W2S5O (C2/m)

This crystal was derived from WO3 (P4/nmm) by replacing 83.3% of the O by S in an ordered pattern.

Method
The geometry is from r2SCAN (500 eV cutoff) under symmetry constraints. Values from PBEsol, the machine-learned potential PET-MAD-S 1.6 and the hybrid HSE06 follow a separate relaxation.

Computing times, on virtual CPUs of a shared AMD EPYC server
Method | k-points | One run
r2SCAN | 7×7×9 | 2.5 min on 1 CPU
PBEsol | 7×7×9 | 1.9 min on 1 CPU
HSE06 | 7×7×9 | 65 s on 12 CPUs
PET-MAD-S 1.6 | n/a | under 1 s on 1 CPU
One run is the wall time to compute the 8-atom cell from scratch, at fixed geometry with those k-points, plus any analysis of its bands, orbitals and charges, which differs between methods.

The cell's proportions changed by 37% as it relaxed. A machine-learned potential finds that this structure, once disturbed, distorts and gains at least 129 meV per atom. The formation energy's elemental references include the S8 molecule.

Structure
The crystal is monoclinic (C2/m). Its primitive cell in JSON:
{"lattice_angstrom": [[6.0395, 0.3598, -0.0829], [0.3598, 6.0395, 0.0829], [-0.0332, 0.0332, 5.9523]], "species": ["S", "S", "S", "S", "S", "O", "W", "W"], "fractional": [[0.4777, 0.0223, 0.4497], [0.0223, 0.4777, 0.5503], [0.25, 0.75, 0.0], [0.75, 0.75, 0.0], [0.75, 0.25, 0.0], [0.25, 0.25, 0.0], [0.477, 0.023, 0.0946], [0.023, 0.477, 0.9054]]}

W has 1 O at 1.89 and 4 S at 2.11 to 2.34 Å.

Stability
At 0 K, r2SCAN finds it unstable, with imaginary vibration at the zone centre (down to 122i cm⁻¹).

Properties
Formation energy (eV/atom): r2SCAN gives −0.510, PBEsol gives −0.412, HSE06 gives −0.363
Volume per atom (Å³): r2SCAN gives 27.04, PBEsol gives 26.07, PET-MAD-S 1.6 gives 25.54, HSE06 gives 29.21
Bulk modulus (GPa): PET-MAD-S 1.6 gives 40

It has no band gap in r2SCAN.